Ag4Cu3Pd3 (Cmmm)

This crystal was derived from Au2Cu3 (I4/mmm) by replacing Au by Ag, then replacing 50% of the Cu by Pd in an ordered pattern.

Structure relaxed by r2SCAN in the program VASP. Relaxed separately: PBEsol (VASP) and the machine-learned potential SevenNet-0.

Computing times, on virtual CPUs of a shared Intel Xeon server
Method | k-points | One run
r2SCAN (VASP) | 8×8×8 | not given
r2SCAN (GPAW) | 8×8×8 | 21 min on 8 CPUs
PBEsol (VASP) | 8×8×8 | not given
OFR2 (VASP) | 8×8×8 | not given
SevenNet-0 | n/a | under 1 s on 1 CPU
One run is the wall time to compute the 10-atom cell from scratch, at fixed geometry with those k-points, plus any analysis of its bands, orbitals and charges, which differs between methods.

The density of states is a broadened average over interpolated bands, and can be 20% or more from the value at the Fermi level itself.

data_Ag4Cu3Pd3
_symmetry_space_group_name_H-M 'Cmmm'
_symmetry_Int_Tables_number 65
_cell_length_a 3.993
_cell_length_b 19.701
_cell_length_c 3.792
_cell_angle_alpha 90
_cell_angle_beta 90
_cell_angle_gamma 90
loop_
_atom_site_label
_atom_site_fract_x
_atom_site_fract_y
_atom_site_fract_z
Pd1 0 0 0
Cu1 0 0.5 0.5
Cu2 0 0.205 0
Pd2 0 0.2962 0.5
Ag1 0 0.3996 0
Ag2 0 0.1037 0.5

Property | r2SCAN | PBEsol | SevenNet-0
Formation energy (eV/atom) | −0.026 | −0.018 | −0.027
Volume per atom (Å³) | 14.92 | 14.47 | 15.37
Bulk modulus (GPa) | n/a | n/a | 121
Density of states within 0.4 eV of E_F (states/eV per atom) | 0.31 | 0.34 | n/a

It has no band gap in r2SCAN.

At 0 K, SevenNet-0 finds no imaginary vibration in a supercell of 40 atoms.